Relaxed structures: ScAl4N5

One point defect at a time was put into ScAl4N5: Al vacancy (site 1 of 4); Sc-on-Al antisite (site 3 of 4); H interstitial. The perfect cell has 50 atoms. Its lattice was held, and the atoms relaxed.

ScAl4N5 (Cm), relaxed in r2SCAN:
{"group": "Cm", "cell": {"a": 10.494, "b": 3.151, "c": 7.769, "beta": 119.66}, "sites": [["Al", "2a", 0.107, 0.5, 0.4052], ["Al", "2a", 0.1943, 0, 0.7887], ["Al", "2a", 0.4032, 0, 0.6124], ["Al", "2a", 0.4957, 0.5, 0.9955], ["N", "2a", 0.0166, 0, 0.2534], ["N", "2a", 0.0962, 0.5, 0.6432], ["N", "2a", 0.1849, 0, 0.0242], ["N", "2a", 0.3062, 0.5, 0.4735], ["N", "2a", 0.3955, 0, 0.8535], ["Sc", "2a", 0.3006, 0.5, 0.2005]]}

ScAl4N5 (Cm), relaxed in PBEsol:
{"group": "Cm", "cell": {"a": 10.497, "b": 3.152, "c": 7.77, "beta": 119.69}, "sites": [["Al", "2a", 0.1065, 0.5, 0.4048], ["Al", "2a", 0.1946, 0, 0.7891], ["Al", "2a", 0.4031, 0, 0.612], ["Al", "2a", 0.4959, 0.5, 0.9957], ["N", "2a", 0.0155, 0, 0.2531], ["N", "2a", 0.0963, 0.5, 0.6435], ["N", "2a", 0.1859, 0, 0.0258], ["N", "2a", 0.3059, 0.5, 0.4722], ["N", "2a", 0.3957, 0, 0.8533], ["Sc", "2a", 0.3006, 0.5, 0.2006]]}

A neutral Al vacancy (site 1 of 4) in ScAl4N5 (Cm), 50-atom cell, spin-polarized, relaxed in r2SCAN:
49
Lattice="-3.8301 0 6.7591 5.2468 -7.877 -0.0111 5.2468 7.877 -0.0111" pbc="T T T"
Al 5.252 -4.669 -0.008
Al 5.287 -1.559 0.014
Al 5.287 1.559 0.014
Al 5.252 4.669 -0.008
N 5.785 -3.128 0.975
N 5.769 0 0.989
N 5.785 3.128 0.975
N 0.604 -1.825 1.142
N 0.604 1.825 1.142
Al 2.399 -4.719 1.408
Al 2.456 -1.583 1.446
Al 7.644 0 1.4
Al 2.456 1.583 1.446
Al 2.399 4.719 1.408
N 2.867 -6.291 2.385
N 2.883 -3.167 2.415
N 2.871 0 2.41
N 2.883 3.167 2.415
N 2.867 6.291 2.385
Al 4.745 -6.316 2.636
Al 4.782 -3.16 2.605
Al 4.785 0 2.615
Al 4.782 3.16 2.605
Al 4.745 6.316 2.636
N 5.252 -1.586 3.525
N 5.252 1.586 3.525
N 5.262 -4.729 3.551
N 0.002 0 3.576
N 5.262 4.729 3.551
Al 1.847 -3.136 4.014
Al 7.063 -1.624 3.952
Al 1.845 0 4.025
Al 7.063 1.624 3.952
Al 1.847 3.136 4.014
N 7.534 0 4.768
N 2.196 -4.721 5.027
N 2.215 -1.576 5.033
N 2.215 1.576 5.033
N 2.196 4.721 5.027
Sc 4.258 -4.739 5.388
Sc 4.304 -1.572 5.399
Sc -0.987 0 5.442
Sc 4.304 1.572 5.399
Sc 4.258 4.739 5.388
N 4.689 0 6.542
N -0.436 -4.693 6.585
N -0.424 -1.575 6.598
N -0.424 1.575 6.598
N -0.436 4.693 6.585

A neutral Al vacancy (site 1 of 4) in ScAl4N5 (Cm), 50-atom cell, spin-polarized, relaxed in PBEsol:
49
Lattice="-3.8327 0 6.7587 5.2485 -7.8811 -0.0121 5.2485 7.8811 -0.0121" pbc="T T T"
Al 5.259 -4.681 -0.005
Al 5.286 -1.562 0.006
Al 5.286 1.562 0.006
Al 5.259 4.681 -0.005
N 5.787 -3.127 0.971
N 5.77 0 0.984
N 5.787 3.127 0.971
N 0.597 -1.815 1.14
N 0.597 1.815 1.14
Al 2.399 -4.723 1.404
Al 2.444 -1.583 1.438
Al 7.638 0 1.423
Al 2.444 1.583 1.438
Al 2.399 4.723 1.404
N 2.869 -6.293 2.387
N 2.887 -3.171 2.409
N 2.871 0 2.407
N 2.887 3.171 2.409
N 2.869 6.293 2.387
Al 4.752 -6.324 2.635
Al 4.786 -3.161 2.599
Al 4.781 0 2.616
Al 4.786 3.161 2.599
Al 4.752 6.324 2.635
N 5.251 -1.588 3.529
N 5.251 1.588 3.529
N 5.267 -4.729 3.554
N -0.003 0 3.597
N 5.267 4.729 3.554
Al 1.856 -3.141 4.012
Al 7.071 -1.615 3.966
Al 1.846 0 4.025
Al 7.071 1.615 3.966
Al 1.856 3.141 4.012
N 7.523 0 4.798
N 2.21 -4.723 5.028
N 2.232 -1.578 5.03
N 2.232 1.578 5.03
N 2.21 4.723 5.028
Sc 4.264 -4.744 5.382
Sc 4.303 -1.582 5.386
Sc -1.016 0 5.442
Sc 4.303 1.582 5.386
Sc 4.264 4.744 5.382
N 4.657 0 6.539
N -0.44 -4.698 6.57
N -0.429 -1.577 6.585
N -0.429 1.577 6.585
N -0.44 4.698 6.57

A neutral Sc-on-Al antisite (site 3 of 4) in ScAl4N5 (Cm), 50-atom cell, relaxed in r2SCAN:
50
Lattice="-3.8301 0 6.7591 5.2468 -7.877 -0.0111 5.2468 7.877 -0.0111" pbc="T T T"
Al 5.277 -4.718 0.016
Al 0.038 0 0.021
Al 5.277 4.718 0.016
N 5.881 0 0.844
N 5.782 -3.147 0.979
N 0.515 -1.584 0.976
N 0.515 1.584 0.976
N 5.782 3.147 0.979
Al 2.395 -4.727 1.424
Al 2.36 -1.591 1.416
Al 7.685 0 1.391
Al 2.36 1.591 1.416
Al 2.395 4.727 1.424
N 2.863 -6.301 2.402
N 2.87 -3.156 2.397
N 2.712 0 2.383
N 2.87 3.156 2.397
N 2.863 6.301 2.402
Al 4.768 -6.31 2.604
Al 4.777 -3.189 2.611
Sc 4.767 0 2.583
Al 4.777 3.189 2.611
Al 4.768 6.31 2.604
N 5.271 -4.753 3.536
N 5.271 4.753 3.536
N 5.286 -1.69 3.626
N -0.031 0 3.57
N 5.286 1.69 3.626
Al 1.853 -3.149 4.002
Al 7.116 -1.599 4.021
Al 1.796 0 4.016
Al 7.116 1.599 4.021
Al 1.853 3.149 4.002
N 2.246 -4.705 5.048
N 2.204 -1.581 5.01
N 7.469 0 5.018
N 2.204 1.581 5.01
N 2.246 4.705 5.048
Sc -0.945 -3.148 5.402
Sc 4.263 -1.588 5.422
Sc -0.973 0 5.421
Sc 4.263 1.588 5.422
Sc -0.945 3.148 5.402
N -0.427 -4.715 6.601
N -0.421 -1.573 6.611
N 4.85 0 6.566
N -0.421 1.573 6.611
N -0.427 4.715 6.601
Al 1.46 -1.587 6.746
Al 1.46 1.587 6.746

A neutral Sc-on-Al antisite (site 3 of 4) in ScAl4N5 (Cm), 50-atom cell, relaxed in PBEsol:
50
Lattice="-3.8327 0 6.7587 5.2485 -7.8811 -0.0121 5.2485 7.8811 -0.0121" pbc="T T T"
Al 5.277 -4.72 0.014
Al 0.037 0 0.021
Al 5.277 4.72 0.014
N 5.872 0 0.852
N 5.78 -3.149 0.978
N 0.512 -1.585 0.977
N 0.512 1.585 0.977
N 5.78 3.149 0.978
Al 2.394 -4.729 1.42
Al 2.361 -1.592 1.412
Al 7.683 0 1.388
Al 2.361 1.592 1.412
Al 2.394 4.729 1.42
N 2.864 -6.304 2.4
N 2.871 -3.157 2.394
N 2.722 0 2.38
N 2.871 3.157 2.394
N 2.864 6.304 2.4
Al 4.769 -6.313 2.605
Al 4.776 -3.189 2.612
Sc 4.769 0 2.59
Al 4.776 3.189 2.612
Al 4.769 6.313 2.605
N 5.27 -4.754 3.543
N 5.27 4.754 3.543
N 5.283 -1.684 3.63
N -0.032 0 3.578
N 5.283 1.684 3.63
Al 1.856 -3.151 4.004
Al 7.121 -1.598 4.021
Al 1.802 0 4.018
Al 7.121 1.598 4.021
Al 1.856 3.151 4.004
N 2.255 -4.708 5.048
N 2.215 -1.582 5.011
N 7.48 0 5.018
N 2.215 1.582 5.011
N 2.255 4.708 5.048
Sc -0.947 -3.15 5.399
Sc 4.264 -1.588 5.418
Sc -0.975 0 5.418
Sc 4.264 1.588 5.418
Sc -0.947 3.15 5.399
N -0.433 -4.718 6.589
N -0.428 -1.575 6.597
N 4.844 0 6.554
N -0.428 1.575 6.597
N -0.433 4.718 6.589
Al 1.456 -1.588 6.745
Al 1.456 1.588 6.745

A neutral H interstitial in ScAl4N5 (Cm), 50-atom cell, relaxed in r2SCAN:
51
Lattice="-3.8301 0 6.7591 5.2468 -7.877 -0.0111 5.2468 7.877 -0.0111" pbc="T T T"
Al 5.266 -4.72 0.019
Al 5.25 -1.568 0.013
Al 5.25 1.568 0.013
Al 5.266 4.72 0.019
Al -0.017 0 0.161
N 5.768 -3.144 0.972
N 0.528 -1.582 1.004
N 5.765 0 0.977
N 0.528 1.582 1.004
N 5.768 3.144 0.972
Al 2.388 -4.712 1.398
Al 2.395 -1.571 1.425
Al 7.624 0 1.399
Al 2.395 1.571 1.425
Al 2.388 4.712 1.398
N 2.865 -6.294 2.38
N 2.862 -3.147 2.396
N 2.853 0 2.412
N 2.862 3.147 2.396
N 2.865 6.294 2.38
Al 4.768 -6.289 2.629
Al 4.766 -3.15 2.601
Al 4.76 0 2.601
Al 4.766 3.15 2.601
Al 4.768 6.289 2.629
N 5.265 -4.715 3.535
N 5.269 -1.572 3.547
N 5.269 1.572 3.547
N 5.265 4.715 3.535
N -0.014 0 3.571
Al 7.097 -1.699 3.935
Al 7.097 1.699 3.935
Al 1.842 -3.135 4.008
Al 1.823 0 4.024
Al 1.842 3.135 4.008
H 6.282 0 4.827
N 2.215 -4.706 5.038
N 2.186 -1.573 5.035
N 7.295 0 5.001
N 2.186 1.573 5.035
N 2.215 4.706 5.038
Sc -0.958 -3.147 5.395
Sc 4.242 -1.591 5.39
Sc -1.047 0 5.395
Sc 4.242 1.591 5.39
Sc -0.958 3.147 5.395
N -0.429 -4.724 6.588
N -0.455 -1.549 6.582
N 4.813 0 6.571
N -0.455 1.549 6.582
N -0.429 4.724 6.588

A neutral H interstitial in ScAl4N5 (Cm), 50-atom cell, relaxed in PBEsol:
51
Lattice="-3.8327 0 6.7587 5.2485 -7.8811 -0.0121 5.2485 7.8811 -0.0121" pbc="T T T"
Al 5.269 -4.722 0.017
Al 5.249 -1.567 0.01
Al 5.249 1.567 0.01
Al 5.269 4.722 0.017
Al -0.018 0 0.16
N 5.767 -3.144 0.972
N 0.526 -1.584 1.006
N 5.763 0 0.977
N 0.526 1.584 1.006
N 5.767 3.144 0.972
Al 2.387 -4.714 1.394
Al 2.394 -1.571 1.421
Al 7.624 0 1.393
Al 2.394 1.571 1.421
Al 2.387 4.714 1.394
N 2.868 -6.298 2.375
N 2.863 -3.149 2.392
N 2.852 0 2.41
N 2.863 3.149 2.392
N 2.868 6.298 2.375
Al 4.77 -6.292 2.631
Al 4.767 -3.151 2.604
Al 4.76 0 2.604
Al 4.767 3.151 2.604
Al 4.77 6.292 2.631
N 5.265 -4.717 3.544
N 5.265 4.717 3.544
N 5.269 -1.571 3.557
N -0.021 0 3.585
N 5.269 1.571 3.557
Al 7.103 -1.701 3.935
Al 7.103 1.701 3.935
Al 1.848 -3.137 4.01
Al 1.825 0 4.027
Al 1.848 3.137 4.01
H 6.267 0 4.815
N 2.23 -4.708 5.041
N 2.197 -1.574 5.037
N 7.298 0 4.997
N 2.197 1.574 5.037
N 2.23 4.708 5.041
Sc -0.956 -3.15 5.395
Sc 4.243 -1.592 5.388
Sc -1.061 0 5.392
Sc 4.243 1.592 5.388
Sc -0.956 3.15 5.395
N -0.433 -4.726 6.575
N -0.464 -1.547 6.566
N 4.808 0 6.555
N -0.464 1.547 6.566
N -0.433 4.726 6.575
